Relaxed structures: TaRuRhAl

In TaRuRhAl, every Al atom was replaced by Ti or Cu. Each began in the structure of TaRuRhAl, and the atoms and the lattice relaxed within its symmetry.

TaRuRhAl (P4mm), relaxed in rev-vdW-DF2 (VASP):
{"group": "P4mm", "cell": {"a": 3.005, "c": 6.467}, "sites": [["Al", "1a", 0, 0, 0.0026], ["Rh", "1b", 0.5, 0.5, 0.7712], ["Ru", "1b", 0.5, 0.5, 0.2371], ["Ta", "1a", 0, 0, 0.4891]]}

TaRuRhAl (P4mm), relaxed in WC (SIESTA):
{"group": "P4mm", "cell": {"a": 3.0, "c": 6.45}, "sites": [["Al", "1a", 0, 0, 0.0022], ["Rh", "1b", 0.5, 0.5, 0.7696], ["Ru", "1b", 0.5, 0.5, 0.2384], ["Ta", "1a", 0, 0, 0.4898]]}

TaRuRhTi (P4mm), relaxed in PBEsol (our DFT code):
{"group": "P4mm", "cell": {"a": 2.959, "c": 6.788}, "sites": [["Rh", "1b", 0.5, 0.5, 0.7711], ["Ru", "1b", 0.5, 0.5, 0.2286], ["Ta", "1a", 0, 0, 0.4935], ["Ti", "1a", 0, 0, 0.0068]]}

TaRuRhTi (P4mm), relaxed in rev-vdW-DF2 (VASP):
{"group": "P4mm", "cell": {"a": 2.975, "c": 6.826}, "sites": [["Rh", "1b", 0.5, 0.5, 0.7712], ["Ru", "1b", 0.5, 0.5, 0.2286], ["Ta", "1a", 0, 0, 0.4935], ["Ti", "1a", 0, 0, 0.0068]]}

TaRuRhTi (P4mm), relaxed in WC (SIESTA):
{"group": "P4mm", "cell": {"a": 2.97, "c": 6.794}, "sites": [["Rh", "1b", 0.5, 0.5, 0.7707], ["Ru", "1b", 0.5, 0.5, 0.2292], ["Ta", "1a", 0, 0, 0.4936], ["Ti", "1a", 0, 0, 0.0065]]}

TaRuRhCu (P4mm), relaxed in PBEsol (our DFT code):
{"group": "P4mm", "cell": {"a": 3.142, "c": 5.665}, "sites": [["Cu", "1a", 0, 0, 0], ["Rh", "1b", 0.5, 0.5, 0.7638], ["Ru", "1b", 0.5, 0.5, 0.24], ["Ta", "1a", 0, 0, 0.4962]]}

TaRuRhCu (P4mm), relaxed in rev-vdW-DF2 (VASP):
{"group": "P4mm", "cell": {"a": 3.162, "c": 5.706}, "sites": [["Cu", "1a", 0, 0, 0], ["Rh", "1b", 0.5, 0.5, 0.7631], ["Ru", "1b", 0.5, 0.5, 0.2409], ["Ta", "1a", 0, 0, 0.496]]}

TaRuRhCu (P4mm), relaxed in WC (SIESTA):
{"group": "P4mm", "cell": {"a": 3.147, "c": 5.686}, "sites": [["Cu", "1a", 0, 0, 0], ["Rh", "1b", 0.5, 0.5, 0.7631], ["Ru", "1b", 0.5, 0.5, 0.2406], ["Ta", "1a", 0, 0, 0.4962]]}

TaRuRhCu (P4mm), held on the lattice of TaRuRhAl, relaxed in r2SCAN (our DFT code):
{"group": "P4mm", "cell": {"a": 3.001, "c": 6.45}, "sites": [["Cu", "1a", 0, 0, 0.0006], ["Rh", "1b", 0.5, 0.5, 0.7518], ["Ru", "1b", 0.5, 0.5, 0.254], ["Ta", "1a", 0, 0, 0.4936]]}

TaRuRhCu (P4mm), held on the lattice of TaRuRhAl, relaxed in PBEsol (our DFT code):
{"group": "P4mm", "cell": {"a": 2.989, "c": 6.427}, "sites": [["Cu", "1a", 0, 0, 0.0007], ["Rh", "1b", 0.5, 0.5, 0.7547], ["Ru", "1b", 0.5, 0.5, 0.2513], ["Ta", "1a", 0, 0, 0.4933]]}

TaRuRhCu (P4mm), held on the lattice of TaRuRhAl, relaxed in rev-vdW-DF2 (VASP):
{"group": "P4mm", "cell": {"a": 3.005, "c": 6.467}, "sites": [["Cu", "1a", 0, 0, 0.0007], ["Rh", "1b", 0.5, 0.5, 0.7534], ["Ru", "1b", 0.5, 0.5, 0.2526], ["Ta", "1a", 0, 0, 0.4933]]}

TaRuRhCu (P4mm), held on the lattice of TaRuRhAl, relaxed in WC (SIESTA):
{"group": "P4mm", "cell": {"a": 3.0, "c": 6.45}, "sites": [["Cu", "1a", 0, 0, 0.0005], ["Rh", "1b", 0.5, 0.5, 0.7535], ["Ru", "1b", 0.5, 0.5, 0.2523], ["Ta", "1a", 0, 0, 0.4937]]}
